Cr2VNb2N5 (P1)

Cr2VNb2N5 was built from Cr2VNb2N5 (C2/m; itself made from NbN by substitution) by rearranging the V and Nb atoms into a pattern of space group P1.

Structure relaxed by r2SCAN in our DFT code. Relaxed separately: the machine-learned potential MACE-MPA-0.

Computing times, on virtual CPUs of a shared AMD EPYC server
Method | k-points | One run
r2SCAN (our DFT code) | 7×6×5 | 7 min on 6 CPUs
r2SCAN (VASP) | 7×6×5 | not given
r2SCAN (our DFT code, second run) | 7×6×5 | 4.8 min on 4 CPUs
HSE06 (VASP) | 4×4×3 | not given
MACE-MPA-0 | n/a | under 1 s on 1 CPU
One run is the wall time to compute the 20-atom cell from scratch, at fixed geometry with those k-points, plus any analysis of its bands, orbitals and charges, which differs between methods.

r2SCAN tends to overstate a metal's moments. Bulk Cr2VNb2N5 (P1 order) was computed with parallel spins. At its relaxed geometry under PBEsol, the lower of two antiparallel starts ends about 55 meV per magnetic atom higher, and no other order was tried. That test may not hold for r2SCAN, which finds much larger moments. A review of the runs doubts the formation energy from r2SCAN (our DFT code, second run), as the run may have ended in a false, metastable or unconverged electronic or spin state.

The crystal is triclinic, P1 (No. 1), with a = 5.223 Å, b = 6.041 Å, c = 6.824 Å, α = 104.0°, β = 96.4°, γ = 107.1°. Its sites are N (0.433, 0.057, 0.818), (0.415, 0.553, 0.810), (0.003, 0.250, 0.003), (0.005, 0.752, 0.997), (0.586, 0.947, 0.191), (0.584, 0.451, 0.183), (0.200, 0.151, 0.388), (0.201, 0.652, 0.388), (0.787, 0.853, 0.596), (0.796, 0.333, 0.618); V (0.458, 0.995, 0.509), (0.899, 0.807, 0.283); Nb (0.532, 0.500, 0.495), (0.889, 0.309, 0.310), (0.104, 0.178, 0.703), (0.097, 0.703, 0.696); Cr (0.707, 0.402, 0.907), (0.701, 0.901, 0.906), (0.304, 0.604, 0.099), (0.300, 0.099, 0.100).

Property | Method and value
Formation energy (eV/atom) | MACE-MPA-0 gives −0.751
Volume per atom (Å³) | MACE-MPA-0 gives 9.58
Bulk modulus (GPa) | MACE-MPA-0 gives 210

The hybrid HISS in our DFT code has no result, as its electronic state failed the program's own checks. The hybrid HSE06 in our DFT code has no result, as its electronic state failed the program's own checks.

At 0 K, MACE-MPA-0 finds no imaginary vibration in a supercell of 40 atoms. In r2SCAN another ordering, of space group P-1, lies 2 meV/atom lower.